Relaxed structures: ZrTiB4

Films of ZrTiB4 with (11-20) faces were cut to different thicknesses. Each has the bulk's composition, and bare surfaces. The in-plane lattice was held at the bulk's, and all atoms relaxed.

ZrTiB4 (P6/mmm), relaxed in r2SCAN+D3(BJ):
{"group": "P6/mmm", "cell": {"a": 3.083, "c": 6.755}, "sites": [["B", "4h", "1/3", "2/3", 0.2666], ["Ti", "1b", 0, 0, 0.5], ["Zr", "1a", 0, 0, 0]]}

The (11-20) surface of ZrTiB4 (P6/mmm), 4.6 Å film, relaxed in r2SCAN:
18
Lattice="6.7907 0 0 0 5.3615 0 0 0 16.0859" pbc="T T F"
Zr 0 2.681 6.39
Ti 3.395 2.681 6.541
B 1.807 0.851 6.574
B 4.983 0.851 6.574
B 1.807 4.511 6.574
B 4.983 4.511 6.574
Zr 0 0 8.043
Ti 3.395 0 8.043
B 1.76 1.807 8.043
B 5.031 1.807 8.043
B 1.76 3.555 8.043
B 5.031 3.555 8.043
B 1.807 0.851 9.512
B 4.983 0.851 9.512
Ti 3.395 2.681 9.545
B 1.807 4.511 9.512
B 4.983 4.511 9.512
Zr 0 2.681 9.696

The (11-20) surface of ZrTiB4 (P6/mmm), 4.6 Å film, relaxed in PBEsol:
18
Lattice="6.7061 0 0 0 5.3449 0 0 0 16.0859" pbc="T T F"
Zr 0 2.672 6.406
B 1.787 0.851 6.578
B 4.919 0.851 6.578
Ti 3.353 2.672 6.552
B 1.787 4.494 6.578
B 4.919 4.494 6.578
Zr 0 0 8.043
Ti 3.353 0 8.043
B 1.737 1.801 8.043
B 4.97 1.801 8.043
B 1.737 3.543 8.043
B 4.97 3.543 8.043
B 1.787 0.851 9.508
B 4.919 0.851 9.508
Ti 3.353 2.672 9.534
B 1.787 4.494 9.508
B 4.919 4.494 9.508
Zr 0 2.672 9.679

The (11-20) surface of ZrTiB4 (P6/mmm), 4.6 Å film, relaxed in r2SCAN+D3(BJ):
18
Lattice="6.7544 0 0 0 5.3402 0 0 0 16.0859" pbc="T T F"
Zr 0 2.67 6.382
Ti 3.377 2.67 6.535
B 1.798 0.85 6.571
B 4.956 0.85 6.571
B 1.798 4.491 6.571
B 4.956 4.491 6.571
Zr 0 0 8.043
Ti 3.377 0 8.043
B 1.751 1.8 8.043
B 5.003 1.8 8.043
B 1.751 3.541 8.043
B 5.003 3.541 8.043
B 1.798 0.85 9.515
B 4.956 0.85 9.515
B 1.798 4.491 9.515
B 4.956 4.491 9.515
Ti 3.377 2.67 9.551
Zr 0 2.67 9.704

The (11-20) surface of ZrTiB4 (P6/mmm), 6.2 Å film, relaxed in r2SCAN:
24
Lattice="6.7907 0 0 0 5.3615 0 0 0 17.6288" pbc="T T F"
Zr 0 2.681 6.349
Ti 3.395 2.681 6.52
B 1.814 0.859 6.565
B 4.977 0.859 6.565
B 1.814 4.503 6.565
B 4.977 4.503 6.565
Zr 0 0 7.986
Ti 3.395 0 8.017
B 1.775 1.798 8.022
B 5.016 1.798 8.022
B 1.775 3.563 8.022
B 5.016 3.563 8.022
B 1.775 0.882 9.607
B 5.016 0.882 9.607
Zr 0 2.681 9.643
Ti 3.395 2.681 9.612
B 1.775 4.479 9.607
B 5.016 4.479 9.607
Ti 3.395 0 11.108
B 1.814 1.822 11.064
B 4.977 1.822 11.064
B 1.814 3.54 11.064
B 4.977 3.54 11.064
Zr 0 0 11.28

The (11-20) surface of ZrTiB4 (P6/mmm), 6.2 Å film, relaxed in PBEsol:
24
Lattice="6.7061 0 0 0 5.3449 0 0 0 17.6288" pbc="T T F"
Zr 0 2.672 6.375
Ti 3.353 2.672 6.539
B 1.796 0.858 6.572
B 4.91 0.858 6.572
B 1.796 4.487 6.572
B 4.91 4.487 6.572
Zr 0 0 7.992
Ti 3.353 0 8.03
B 1.751 1.792 8.026
B 4.955 1.792 8.026
B 1.751 3.553 8.026
B 4.955 3.553 8.026
B 1.751 0.88 9.603
B 4.955 0.88 9.603
Zr 0 2.672 9.637
Ti 3.353 2.672 9.599
B 1.751 4.465 9.603
B 4.955 4.465 9.603
Ti 3.353 0 11.09
B 1.796 1.814 11.057
B 4.91 1.814 11.057
B 1.796 3.531 11.057
B 4.91 3.531 11.057
Zr 0 0 11.254

The (11-20) surface of ZrTiB4 (P6/mmm), 6.2 Å film, relaxed in r2SCAN+D3(BJ):
24
Lattice="6.7544 0 0 0 5.3402 0 0 0 17.6288" pbc="T T F"
Zr 0 2.67 6.343
Ti 3.377 2.67 6.514
B 1.804 0.857 6.563
B 4.95 0.857 6.563
B 1.804 4.483 6.563
B 4.95 4.483 6.563
Zr 0 0 7.989
Ti 3.377 0 8.023
B 1.767 1.791 8.023
B 4.987 1.791 8.023
B 1.767 3.549 8.023
B 4.987 3.549 8.023
B 1.767 0.879 9.606
B 4.987 0.879 9.606
Zr 0 2.67 9.639
Ti 3.377 2.67 9.606
B 1.767 4.461 9.606
B 4.987 4.461 9.606
Ti 3.377 0 11.115
B 1.804 1.813 11.066
B 4.95 1.813 11.066
B 1.804 3.528 11.066
B 4.95 3.528 11.066
Zr 0 0 11.286

The (11-20) surface of ZrTiB4 (P6/mmm), 7.7 Å film, relaxed in r2SCAN:
30
Lattice="6.7907 0 0 0 5.3615 0 0 0 19.1718" pbc="T T F"
Zr 0 2.681 6.354
Ti 3.395 2.681 6.523
B 1.812 0.854 6.557
B 4.979 0.854 6.557
B 1.812 4.507 6.557
B 4.979 4.507 6.557
Zr 0 0 7.962
Ti 3.395 0 8.003
B 1.784 1.798 8.019
B 5.007 1.798 8.019
B 1.784 3.564 8.019
B 5.007 3.564 8.019
B 1.791 0.895 9.586
B 5 0.895 9.586
Zr 0 2.681 9.586
Ti 3.395 2.681 9.586
B 1.791 4.467 9.586
B 5 4.467 9.586
Zr 0 0 11.21
Ti 3.395 0 11.169
B 1.784 1.798 11.152
B 5.007 1.798 11.152
B 1.784 3.564 11.152
B 5.007 3.564 11.152
B 1.812 0.854 12.615
B 4.979 0.854 12.615
Ti 3.395 2.681 12.648
B 1.812 4.507 12.615
B 4.979 4.507 12.615
Zr 0 2.681 12.818

The (11-20) surface of ZrTiB4 (P6/mmm), 7.7 Å film, relaxed in PBEsol:
30
Lattice="6.7061 0 0 0 5.3449 0 0 0 19.1718" pbc="T T F"
Zr 0 2.672 6.379
Ti 3.353 2.672 6.54
B 1.795 0.856 6.565
B 4.911 0.856 6.565
B 1.795 4.489 6.565
B 4.911 4.489 6.565
Zr 0 0 7.973
Ti 3.353 0 8.019
B 1.76 1.793 8.025
B 4.946 1.793 8.025
B 1.76 3.552 8.025
B 4.946 3.552 8.025
B 1.767 0.893 9.586
B 4.939 0.893 9.586
Zr 0 2.672 9.586
Ti 3.353 2.672 9.586
B 1.767 4.452 9.586
B 4.939 4.452 9.586
B 1.76 1.793 11.147
B 4.946 1.793 11.147
B 1.76 3.552 11.147
B 4.946 3.552 11.147
Zr 0 0 11.199
Ti 3.353 0 11.152
B 1.795 0.856 12.607
B 4.911 0.856 12.607
Ti 3.353 2.672 12.632
B 1.795 4.489 12.607
B 4.911 4.489 12.607
Zr 0 2.672 12.792

The (11-20) surface of ZrTiB4 (P6/mmm), 7.7 Å film, relaxed in r2SCAN+D3(BJ):
30
Lattice="6.7544 0 0 0 5.3402 0 0 0 19.1718" pbc="T T F"
Zr 0 2.67 6.352
Ti 3.377 2.67 6.522
B 1.804 0.854 6.557
B 4.951 0.854 6.557
B 1.804 4.486 6.557
B 4.951 4.486 6.557
Zr 0 0 7.966
Ti 3.377 0 8.008
B 1.775 1.791 8.022
B 4.979 1.791 8.022
B 1.775 3.55 8.022
B 4.979 3.55 8.022
B 1.782 0.891 9.586
B 4.972 0.891 9.586
Zr 0 2.67 9.586
Ti 3.377 2.67 9.586
B 1.782 4.449 9.586
B 4.972 4.449 9.586
B 1.775 1.791 11.15
B 4.979 1.791 11.15
B 1.775 3.55 11.15
B 4.979 3.55 11.15
Zr 0 0 11.205
Ti 3.377 0 11.163
B 1.804 0.854 12.614
B 4.951 0.854 12.614
Ti 3.377 2.67 12.65
B 1.804 4.486 12.614
B 4.951 4.486 12.614
Zr 0 2.67 12.82

The (11-20) surface of ZrTiB4 (P6/mmm), 9.3 Å film, relaxed in r2SCAN:
36
Lattice="6.7907 0 0 0 5.3615 0 0 0 20.7147" pbc="T T F"
Zr 0 2.681 6.362
Ti 3.395 2.681 6.519
B 1.814 0.852 6.551
B 4.977 0.852 6.551
B 1.814 4.509 6.551
B 4.977 4.509 6.551
Zr 0 0 7.96
Ti 3.395 0 8.011
B 1.79 1.798 8.011
B 5.001 1.798 8.011
B 1.79 3.564 8.011
B 5.001 3.564 8.011
B 1.797 0.896 9.584
B 4.994 0.896 9.584
Zr 0 2.681 9.566
Ti 3.395 2.681 9.57
B 1.797 4.465 9.584
B 4.994 4.465 9.584
Zr 0 0 11.149
Ti 3.395 0 11.145
B 1.797 1.785 11.13
B 4.994 1.785 11.13
B 1.797 3.577 11.13
B 4.994 3.577 11.13
B 1.79 0.883 12.703
B 5.001 0.883 12.703
Ti 3.395 2.681 12.704
B 1.79 4.479 12.703
B 5.001 4.479 12.703
Zr 0 2.681 12.754
Ti 3.395 0 14.195
B 1.814 1.828 14.163
B 4.977 1.828 14.163
B 1.814 3.533 14.163
B 4.977 3.533 14.163
Zr 0 0 14.352

The (11-20) surface of ZrTiB4 (P6/mmm), 9.3 Å film, relaxed in PBEsol:
36
Lattice="6.7061 0 0 0 5.3449 0 0 0 20.7147" pbc="T T F"
Zr 0 2.672 6.389
Ti 3.353 2.672 6.539
B 1.798 0.855 6.56
B 4.908 0.855 6.56
B 1.798 4.49 6.56
B 4.908 4.49 6.56
Zr 0 0 7.974
Ti 3.353 0 8.032
B 1.766 1.792 8.02
B 4.94 1.792 8.02
B 1.766 3.553 8.02
B 4.94 3.553 8.02
B 1.773 0.894 9.585
B 4.933 0.894 9.585
Zr 0 2.672 9.57
Ti 3.353 2.672 9.574
B 1.773 4.451 9.585
B 4.933 4.451 9.585
Zr 0 0 11.144
Ti 3.353 0 11.141
B 1.773 1.779 11.129
B 4.933 1.779 11.129
B 1.773 3.566 11.129
B 4.933 3.566 11.129
B 1.766 0.88 12.694
B 4.94 0.88 12.694
Zr 0 2.672 12.74
Ti 3.353 2.672 12.683
B 1.766 4.465 12.694
B 4.94 4.465 12.694
Ti 3.353 0 14.176
B 1.798 1.818 14.155
B 4.908 1.818 14.155
B 1.798 3.527 14.155
B 4.908 3.527 14.155
Zr 0 0 14.326

The (11-20) surface of ZrTiB4 (P6/mmm), 9.3 Å film, relaxed in r2SCAN+D3(BJ):
36
Lattice="6.7544 0 0 0 5.3402 0 0 0 20.7147" pbc="T T F"
Zr 0 2.67 6.363
Ti 3.377 2.67 6.522
B 1.805 0.852 6.554
B 4.949 0.852 6.554
B 1.805 4.488 6.554
B 4.949 4.488 6.554
Zr 0 0 7.967
Ti 3.377 0 8.02
B 1.781 1.79 8.017
B 4.974 1.79 8.017
B 1.781 3.55 8.017
B 4.974 3.55 8.017
B 1.788 0.892 9.586
B 4.967 0.892 9.586
Zr 0 2.67 9.568
Ti 3.377 2.67 9.572
B 1.788 4.448 9.586
B 4.967 4.448 9.586
Zr 0 0 11.147
Ti 3.377 0 11.143
B 1.788 1.778 11.129
B 4.967 1.778 11.129
B 1.788 3.563 11.129
B 4.967 3.563 11.129
B 1.781 0.88 12.698
B 4.974 0.88 12.698
Zr 0 2.67 12.748
Ti 3.377 2.67 12.695
B 1.781 4.46 12.698
B 4.974 4.46 12.698
Ti 3.377 0 14.193
B 1.805 1.818 14.161
B 4.949 1.818 14.161
B 1.805 3.522 14.161
B 4.949 3.522 14.161
Zr 0 0 14.352
